Crystal record: SrLiBiTe3 (P21/m)

This crystal was modelled from BaAgBiTe3 (P21/m) by replacing Ag by Li, then replacing Ba by Sr.

VASP relaxed the cell in HSE06, with PBE PAW potentials (Li_sv, Sr_sv, Te_GW, Bi_d), a 520 eV cutoff, Gaussian smearing of 0.02 eV, 25% exact exchange screened at 0.2 1/Å, and energies, forces and stresses corrected to twice the k-points along each axis by r2SCAN's change. A copy was also relaxed with r2SCAN (VASP) and the machine-learned potential MACE-MPA-0.

Computing times, on virtual CPUs of a shared AMD EPYC server
Method | k-points | One run
HSE06 (VASP) | 2×4×2 | 13 min on 16 CPUs
r2SCAN (VASP) | 3×6×3 | 4.6 min on 6 CPUs
LAK (VASP) | 3×6×3 | 9.4 min on 4 CPUs
HSE03 (VASP) | 2×3×2 | 3.9 min on 16 CPUs
MACE-MPA-0 | n/a | under 1 s on 1 CPU
One run is the wall time to compute the 12-atom cell from scratch, at fixed geometry with those k-points, plus any analysis of its bands, orbitals and charges, which differs between methods. Semilocal runs correct the energies, forces and stresses of HSE06 (VASP) for a coarse k-mesh, and a single run's time leaves them out.

Spin-orbit coupling is left out of the properties listed below, though the crystal holds Bi and Te. The HSE06 k-mesh is coarse, which can put its gap about 0.05 eV off.

The crystal is monoclinic (P21/m). Its primitive cell in extended XYZ format, in Å:
12
Lattice="9.3059 0 0.0002 0 4.4766 0 -2.2767 0 9.4758" pbc="T T T"
Li 0.59 3.357 0.844
Li 6.44 1.119 8.632
Te 0.103 3.357 3.616
Te 6.926 1.119 5.86
Te 4.483 3.357 3.15
Te 2.546 1.119 6.326
Te 5.022 3.357 9.389
Te 2.007 1.119 0.087
Sr 0.068 3.357 7.073
Sr 6.961 1.119 2.404
Bi 4.765 3.357 6.226
Bi 2.264 1.119 3.25

Property | HSE06 | r2SCAN | MACE-MPA-0
Band gap (eV) | 1.75 | 1.46 | n/a
Formation energy (eV/atom) | −0.996 | −1.038 | −0.916
Volume per atom (Å³) | 32.90 | 33.28 | 33.62
Bulk modulus (GPa) | n/a | n/a | 29
Harmonic-mean electron mass (m_e) | n/a | 0.226 | n/a

In HSE06 the gap is nearly direct; the conduction edge is mainly Bi p and Te s.

At 0 K, MACE-MPA-0 finds no imaginary vibration in a supercell of 24 atoms.